Relaxed structures: BaPbOsO6

One point defect at a time was put into BaPbOsO6: Ba interstitial; Ar interstitial. The perfect cell has 27 atoms. Its lattice was held, and the atoms relaxed.

BaPbOsO6 (P312), relaxed in r2SCAN (VASP):
{"group": "P312", "cell": {"a": 5.687, "c": 5.452}, "sites": [["Ba", "1a", 0, 0, 0], ["O", "6l", 0.3984, 0.0569, 0.6972], ["Os", "1f", "2/3", "1/3", 0.5], ["Pb", "1d", "1/3", "2/3", 0.5]]}

A neutral Ba interstitial in BaPbOsO6 (P312), 27-atom cell, spin-polarized, relaxed in r2SCAN (VASP):
{"group": "R3", "cell": {"a": 9.85, "c": 16.355}, "sites": [["Ba", "3a", 0, 0, 0.5884], ["Ba", "9b", 0.0116, 0.2943, 0.0201], ["O", "9b", 0.0373, 0.5434, 0.2365], ["O", "9b", 0.0767, 0.5421, 0.5441], ["O", "9b", 0.0837, 0.8389, 0.2411], ["O", "9b", 0.1518, 0.6886, 0.7567], ["O", "9b", 0.1725, 0.7445, 0.4205], ["O", "9b", 0.2036, 0.1183, 0.4591], ["Os", "9b", 0.003, 0.6683, 0.5004], ["Pb", "3a", 0, 0, 0.1804], ["Pb", "3a", 0, 0, 0.3769], ["Pb", "3a", 0, 0, 0.819]]}

A neutral Ba interstitial in BaPbOsO6 (P312), 27-atom cell, spin-polarized, relaxed in PBEsol (VASP) (doubtful: a reported test of magnetic order or of stability may not show what is said of it):
{"group": "R3", "cell": {"a": 9.827, "c": 16.174}, "sites": [["Ba", "3a", 0, 0, 0.5868], ["Ba", "9b", 0.0148, 0.2921, 0.0181], ["O", "9b", 0.0408, 0.5454, 0.2408], ["O", "9b", 0.0818, 0.5465, 0.5439], ["O", "9b", 0.0821, 0.8396, 0.2417], ["O", "9b", 0.1532, 0.6914, 0.7558], ["O", "9b", 0.1713, 0.7546, 0.4214], ["O", "9b", 0.2044, 0.1171, 0.4594], ["Os", "9b", 0.0006, 0.6632, 0.1675], ["Pb", "3a", 0, 0, 0.1775], ["Pb", "3a", 0, 0, 0.3748], ["Pb", "3a", 0, 0, 0.8151]]}
